Relaxed structures: BaCuSbSe3

In BaCuSbSe3, one Sb atom in 6 was replaced by Mg, Cd or Sn. All runs used one cell of 36 atoms, in which the atoms and the lattice relaxed.

BaCuSbSe3 (P-1), relaxed in r2SCAN:
{"group": "P-1", "cell": {"a": 4.168, "b": 8.908, "c": 9.179, "alpha": 75.06, "beta": 89.99, "gamma": 89.97}, "sites": [["Ba", "2i", 0.2501, 0.8132, 0.2472], ["Cu", "2i", 0.25, 0.9283, 0.5798], ["Sb", "2i", 0.2499, 0.3321, 0.1551], ["Se", "2i", 0.2499, 0.2116, 0.4742], ["Se", "2i", 0.2499, 0.8861, 0.8646], ["Se", "2i", 0.2499, 0.447, 0.8302]]}

BaCuSbSe3 (P-1), relaxed in PBEsol:
{"group": "P-1", "cell": {"a": 4.111, "b": 8.798, "c": 9.039, "alpha": 75.47, "beta": 89.99, "gamma": 89.97}, "sites": [["Ba", "2i", 0.2502, 0.8169, 0.2473], ["Cu", "2i", 0.25, 0.9271, 0.5819], ["Sb", "2i", 0.25, 0.3331, 0.1539], ["Se", "2i", 0.2499, 0.4452, 0.828], ["Se", "2i", 0.2499, 0.2121, 0.4752], ["Se", "2i", 0.2499, 0.8869, 0.8665]]}

Mg substituting for Sb in BaCuSbSe3 (P-1), 1 in 6, relaxed in r2SCAN:
36
Lattice="8.8976 -4.135 -0.0036 -2.3284 4.1371 8.9201 -8.8988 -8.2726 0.0016" pbc="T T T"
Se -1.34 -11.367 1.18
Se -1.397 -7.213 1.216
Se -1.394 -3.13 1.227
Sb -3.281 -9.235 1.315
Sb 5.614 -5.249 1.307
Mg -3.308 -5.169 1.431
Se 3.617 -7.296 1.472
Se -5.286 -7.175 1.479
Se 3.502 -3.106 1.451
Ba 1.045 -9.294 2.135
Ba 1.07 -5.189 2.143
Ba 1.063 -1.027 2.127
Cu -1.647 -7.227 3.778
Cu -1.646 -3.111 3.78
Cu -1.642 1.034 3.767
Se -3.006 -5.168 4.148
Se -2.973 -9.307 4.233
Se -2.972 -1.032 4.235
Se 0.64 -7.232 4.676
Se 0.644 -3.109 4.673
Se 0.637 1.035 4.659
Cu -0.678 -9.296 5.129
Cu -0.706 -5.168 5.095
Cu -0.674 -1.043 5.122
Ba -3.408 -7.227 6.731
Ba -3.4 -3.096 6.739
Ba -3.408 1.023 6.768
Se -5.87 -5.129 7.449
Se 3.03 -1.064 7.447
Sb 1.055 -3.16 7.627
Sb -7.839 -3.044 7.648
Se -5.888 -1.039 7.604
Se -0.997 -5.161 7.686
Se -0.994 -1.016 7.702
Sb 0.905 1.037 7.652
Se -1.002 3.079 7.694

Mg substituting for Sb in BaCuSbSe3 (P-1), 1 in 6, relaxed in PBEsol:
36
Lattice="8.7875 -4.0767 0.0192 -2.2763 4.0797 8.7744 -8.7904 -8.1595 -0.0214" pbc="T T T"
Se -1.305 -11.211 1.159
Se -1.357 -7.114 1.178
Se -1.346 -3.089 1.189
Sb -3.268 -9.124 1.301
Sb 5.525 -5.155 1.317
Mg -3.26 -5.098 1.376
Se 3.561 -7.187 1.496
Se -5.235 -7.084 1.484
Se 3.478 -3.067 1.484
Ba 1.018 -9.16 2.109
Ba 1.034 -5.118 2.113
Ba 1.037 -1.019 2.1
Cu -1.613 -7.132 3.683
Cu -1.61 -3.062 3.689
Cu -1.603 1.02 3.68
Se -2.967 -5.096 4.078
Se -2.941 -9.181 4.16
Se -2.938 -1.015 4.158
Se 0.648 -7.132 4.613
Se 0.656 -3.068 4.605
Se 0.657 1.02 4.599
Cu -0.701 -5.096 5.044
Cu -0.67 -9.172 5.074
Cu -0.665 -1.027 5.07
Ba -3.317 -7.122 6.615
Ba -3.332 -3.059 6.62
Ba -3.323 1.012 6.662
Se -5.784 -5.086 7.273
Se 3.014 -1.023 7.289
Se -5.768 -1.024 7.438
Sb 1.056 -3.101 7.503
Sb -7.737 -3.014 7.5
Sb 0.965 1.02 7.5
Se -0.979 -5.088 7.575
Se -0.977 -1.024 7.583
Se -0.98 3.059 7.583

Cd substituting for Sb in BaCuSbSe3 (P-1), 1 in 6, relaxed in r2SCAN:
36
Lattice="8.9304 -4.1479 0.0237 -2.3104 4.1489 8.9266 -8.9295 -8.2939 -0.0258" pbc="T T T"
Se -1.35 -11.398 1.184
Se -1.368 -7.3 1.216
Se -1.379 -3.077 1.227
Sb -3.286 -9.28 1.303
Sb 5.626 -5.243 1.332
Se -5.341 -7.245 1.442
Cd -3.337 -5.182 1.412
Se 3.578 -7.257 1.471
Se 3.5 -3.119 1.457
Ba 1.076 -9.333 2.143
Ba 1.032 -5.192 2.134
Ba 1.066 -1.028 2.137
Cu -1.62 -7.266 3.801
Cu -1.622 -3.1 3.804
Cu -1.633 1.038 3.778
Se -2.959 -9.333 4.239
Se -2.961 -5.183 4.176
Se -2.961 -1.033 4.242
Se 0.667 -7.258 4.676
Se 0.665 -3.111 4.681
Se 0.647 1.037 4.666
Cu -0.659 -9.325 5.132
Cu -0.67 -5.183 5.112
Cu -0.661 -1.042 5.129
Ba -3.388 -7.252 6.744
Ba -3.381 -3.104 6.753
Ba -3.396 1.032 6.773
Se -5.858 -5.15 7.451
Se 3.065 -1.064 7.48
Se -5.904 -1.036 7.525
Sb 1.075 -3.154 7.637
Sb -7.855 -3.065 7.619
Se -0.962 -5.184 7.69
Se -0.975 -1.011 7.704
Sb 0.934 1.04 7.671
Se -0.973 3.088 7.699

Cd substituting for Sb in BaCuSbSe3 (P-1), 1 in 6, relaxed in PBEsol:
36
Lattice="8.8172 -4.0885 0.0433 -2.2607 4.0904 8.7746 -8.8183 -8.1792 -0.0452" pbc="T T T"
Se -1.312 -11.24 1.163
Se -1.336 -7.193 1.183
Se -1.34 -3.042 1.194
Sb -3.279 -9.165 1.297
Cd -3.296 -5.109 1.336
Sb 5.532 -5.149 1.342
Se -5.284 -7.153 1.455
Se 3.523 -7.148 1.498
Se 3.475 -3.078 1.493
Ba 1.047 -9.197 2.115
Ba 0.993 -5.121 2.103
Ba 1.037 -1.02 2.108
Cu -1.581 -7.169 3.703
Cu -1.581 -3.053 3.713
Cu -1.592 1.024 3.688
Se -2.918 -5.111 4.085
Se -2.925 -9.205 4.164
Se -2.924 -1.016 4.163
Se 0.68 -7.156 4.611
Se 0.683 -3.069 4.611
Se 0.671 1.022 4.606
Cu -0.649 -9.198 5.077
Cu -0.664 -5.11 5.054
Cu -0.649 -1.026 5.075
Ba -3.302 -7.144 6.621
Ba -3.317 -3.068 6.627
Ba -3.314 1.02 6.664
Se -5.778 -5.105 7.269
Se -5.789 -1.022 7.349
Se 3.043 -1.022 7.313
Sb 1.067 -3.093 7.507
Sb -7.753 -3.037 7.468
Sb 0.993 1.023 7.513
Se -0.951 -5.106 7.574
Se -0.961 -1.021 7.582
Se -0.958 3.066 7.584

Sn substituting for Sb in BaCuSbSe3 (P-1), 1 in 6, relaxed in r2SCAN:
36
Lattice="8.9946 -4.1523 0.0612 -2.2892 4.1546 8.9458 -8.9971 -8.3098 -0.0626" pbc="T T T"
Se -1.318 -7.37 1.217
Se -1.335 -3.022 1.215
Sb -3.318 -9.314 1.284
Se 7.614 -3.115 1.268
Se -5.446 -7.323 1.396
Sn -3.372 -5.191 1.389
Sb 5.668 -5.223 1.361
Se 3.533 -7.218 1.472
Se 3.544 -3.119 1.464
Ba 1.034 -5.185 2.144
Ba 1.103 -9.363 2.169
Ba 1.075 -1.034 2.161
Cu -1.635 -7.268 3.792
Cu -1.635 -3.115 3.792
Cu -1.639 1.042 3.801
Se -2.964 -9.344 4.256
Se -2.942 -5.189 4.31
Se -2.957 -1.036 4.254
Se 0.66 -7.275 4.687
Se 0.658 -3.11 4.698
Se 0.65 1.037 4.686
Cu -0.666 -9.343 5.135
Cu -0.639 -5.194 5.148
Cu -0.665 -1.042 5.139
Ba -3.353 -7.274 6.794
Ba -3.346 -3.102 6.804
Ba -3.379 1.038 6.785
Se -5.935 -1.032 7.33
Se -5.842 -5.167 7.47
Se 3.131 -1.061 7.537
Sb -7.887 -3.083 7.577
Se -0.894 -5.205 7.748
Sb 1.121 -3.163 7.65
Se -0.936 -0.991 7.724
Sb 0.982 1.038 7.685
Se -0.922 3.091 7.717

Sn substituting for Sb in BaCuSbSe3 (P-1), 1 in 6, relaxed in PBEsol:
36
Lattice="8.8693 -4.0977 0.0611 -2.2568 4.0988 8.772 -8.8711 -8.1993 -0.0614" pbc="T T T"
Se -1.285 -7.244 1.184
Se 7.538 -3.072 1.243
Se -1.302 -3.016 1.178
Sb -3.305 -9.205 1.301
Sn -3.32 -5.125 1.313
Se -5.37 -7.234 1.439
Sb 5.553 -5.141 1.364
Se 3.487 -7.113 1.502
Se 3.526 -3.078 1.506
Ba 1.076 -9.236 2.143
Ba 1.006 -5.119 2.124
Ba 1.041 -1.027 2.125
Cu -1.598 -7.167 3.681
Cu -1.602 -3.074 3.677
Cu -1.601 1.028 3.693
Se -2.935 -9.22 4.167
Se -2.909 -5.12 4.201
Se -2.935 -1.02 4.162
Se 0.668 -7.18 4.615
Se 0.662 -3.07 4.615
Se 0.666 1.021 4.615
Cu -0.666 -9.224 5.079
Cu -0.647 -5.129 5.092
Cu -0.668 -1.027 5.075
Ba -3.286 -7.17 6.649
Ba -3.312 1.025 6.647
Ba -3.297 -3.068 6.651
Se -5.827 -1.023 7.146
Se -5.785 -5.122 7.265
Se 3.076 -1.023 7.323
Sb -7.784 -3.057 7.422
Sb 1.082 -3.093 7.485
Sb 1.037 1.026 7.492
Se -0.911 -5.127 7.611
Se -0.933 -1.011 7.585
Se -0.927 3.069 7.584
